Relaxed structures: Ga5Al3As4Sb4

A uniaxial stress strained Ga5Al3As4Sb4 along [100]. Positive strain is tensile. Indices refer to the conventional cell of the ordered crystal (Cm). The atoms and the rest of the lattice relaxed, so that the only stress is the imposed one.

Ga5Al3As4Sb4 (Cm), -1% uniaxial strain along [100], relaxed in LDA (GPAW):
{"group": "Cm", "cell": {"a": 27.818, "b": 4.134, "c": 7.154, "beta": 104.29}, "sites": [["Al", "2a", 0.0031, 0.5, 0.8516], ["Al", "2a", 0.0047, 0, 0.3275], ["Al", "2a", 0.2467, 0, 0.5643], ["As", "2a", 0.0337, 0.5, 0.2024], ["As", "2a", 0.1556, 0, 0.4821], ["As", "2a", 0.1566, 0.5, 0.9935], ["As", "2a", 0.2782, 0.5, 0.4472], ["Ga", "2a", 0.1253, 0.5, 0.2906], ["Ga", "2a", 0.1319, 0, 0.7982], ["Ga", "2a", 0.2469, 0.5, 0.0969], ["Ga", "2a", 0.3694, 0.5, 0.5346], ["Ga", "2a", 0.3726, 0, 0.039], ["Sb", "2a", 0.0357, 0, 0.7028], ["Sb", "2a", 0.2772, 0, 0.9433], ["Sb", "2a", 0.4056, 0, 0.7363], ["Sb", "2a", 0.4071, 0.5, 0.2398]]}

Ga5Al3As4Sb4 (Cm), +1% uniaxial strain along [100], relaxed in LDA (GPAW):
{"group": "Cm", "cell": {"a": 28.261, "b": 4.119, "c": 7.14, "beta": 104.14}, "sites": [["Al", "2a", 0.2535, 0.5, 0.0709], ["Al", "2a", 0.4956, 0.5, 0.3164], ["Al", "2a", 0.4974, 0, 0.8434], ["As", "2a", 0.2215, 0, 0.8913], ["As", "2a", 0.343, 0, 0.6806], ["As", "2a", 0.344, 0.5, 0.1713], ["As", "2a", 0.4659, 0, 0.1334], ["Ga", "2a", 0.1278, 0.5, 0.2948], ["Ga", "2a", 0.1309, 0, 0.7959], ["Ga", "2a", 0.2535, 0, 0.603], ["Ga", "2a", 0.3685, 0.5, 0.5342], ["Ga", "2a", 0.3749, 0, 0.0394], ["Sb", "2a", 0.0926, 0, 0.4274], ["Sb", "2a", 0.0944, 0.5, 0.9275], ["Sb", "2a", 0.2224, 0.5, 0.3897], ["Sb", "2a", 0.4639, 0.5, 0.6305]]}

Ga5Al3As4Sb4 (Cm), +2% uniaxial strain along [100], relaxed in LDA (GPAW):
{"group": "Cm", "cell": {"a": 28.411, "b": 4.112, "c": 7.133, "beta": 103.5}, "sites": [["Al", "2a", 0.0024, 0.5, 0.1575], ["Al", "2a", 0.0042, 0, 0.6844], ["Al", "2a", 0.2464, 0, 0.9291], ["As", "2a", 0.0343, 0.5, 0.8673], ["As", "2a", 0.1562, 0, 0.8287], ["As", "2a", 0.1572, 0.5, 0.3193], ["As", "2a", 0.2787, 0.5, 0.1084], ["Ga", "2a", 0.125, 0.5, 0.9609], ["Ga", "2a", 0.1313, 0, 0.466], ["Ga", "2a", 0.2464, 0.5, 0.3972], ["Ga", "2a", 0.369, 0.5, 0.204], ["Ga", "2a", 0.372, 0, 0.7047], ["Sb", "2a", 0.0363, 0, 0.3697], ["Sb", "2a", 0.2778, 0, 0.6099], ["Sb", "2a", 0.4056, 0, 0.0714], ["Sb", "2a", 0.4076, 0.5, 0.5717]]}

Ga5Al3As4Sb4 (Cm), +2% uniaxial strain along [100], other dimensions held, relaxed in LDA (GPAW):
{"group": "Cm", "cell": {"a": 28.54, "b": 4.126, "c": 7.156, "beta": 104.02}, "sites": [["Al", "2a", 0.0024, 0.5, 0.1566], ["Al", "2a", 0.0043, 0, 0.6834], ["Al", "2a", 0.2464, 0, 0.929], ["As", "2a", 0.0342, 0.5, 0.8671], ["As", "2a", 0.1562, 0, 0.8286], ["As", "2a", 0.1572, 0.5, 0.3195], ["As", "2a", 0.2786, 0.5, 0.1093], ["Ga", "2a", 0.1251, 0.5, 0.9605], ["Ga", "2a", 0.1313, 0, 0.4654], ["Ga", "2a", 0.2464, 0.5, 0.3973], ["Ga", "2a", 0.369, 0.5, 0.2039], ["Ga", "2a", 0.3721, 0, 0.7049], ["Sb", "2a", 0.0363, 0, 0.3695], ["Sb", "2a", 0.2778, 0, 0.6106], ["Sb", "2a", 0.4056, 0, 0.0722], ["Sb", "2a", 0.4075, 0.5, 0.5724]]}
